Crystal record: MgSnZn2O4 (Pmm2)

This crystal was built from MgCdZn2O4 (Pmm2; itself made from ZnO by substitution) by replacing Cd by Sn.

r2SCAN: meta-GGA DFT (our DFT code), gave the structure
HSE06: hybrid DFT (VASP), at the r2SCAN geometry
PBEsol: plane-wave DFT (our DFT code), relaxed for itself
PET-OMAD-S+D3(BJ): machine-learned potential, relaxed for itself

Computing times, on virtual CPUs of a shared AMD EPYC server
Method | k-points | One run
r2SCAN (our DFT code) | 8×4×6 | 71 s on 1 CPU
PBEsol (our DFT code) | 8×4×6 | 42 s on 1 CPU
SCAN (VASP) | 8×4×6 | not given
OFR2 (VASP) | 8×4×6 | not given
HSE06 (VASP) | 5×3×4 | not given
PET-OMAD-S+D3(BJ) | n/a | under 1 s on 1 CPU
One run is the wall time to compute the 8-atom cell from scratch, at fixed geometry with those k-points, plus any analysis of its bands, orbitals and charges, which differs between methods. Semilocal runs correct the energies, forces and stresses of HSE06 (VASP) for a coarse k-mesh, and a single run's time leaves them out.

A machine-learned potential finds that this structure, once disturbed, distorts and gains at least 20 meV per atom. The HSE06 k-mesh is coarse, which can put its gap about 0.1 eV off.

Property | Method and value
Band gap (eV) | r2SCAN gives 0.00, HSE06 gives 0.17, PBEsol gives 0.00
Formation energy (eV/atom) | r2SCAN gives −1.674, PBEsol gives −1.572
Volume per atom (Å³) | r2SCAN gives 13.33, PBEsol gives 13.29, PET-OMAD-S+D3(BJ) gives 13.05
Highest TO phonon at Γ (cm⁻¹) | PBEsol gives 524, PET-OMAD-S+D3(BJ) gives 540

It has no band gap in r2SCAN.

At 0 K, PBEsol finds it unstable against strain.

The crystal is orthorhombic, Pmm2 (No. 25), with a = 3.286 Å, b = 6.923 Å, c = 4.686 Å. Its sites are O 1a (0, 0, 0.180), 2h (1/2, 0.285, 0.769), 1b (0, 1/2, 0.262); Mg 1d (1/2, 1/2, 0.498); Zn 2g (0, 0.269, 0.001); Sn 1c (1/2, 0, 0.519). Mg has 4 O at 1.96 to 1.98 Å; Zn has 4 O at 1.97 to 2.04 Å; Sn has 4 O at 2.29 to 2.30 Å.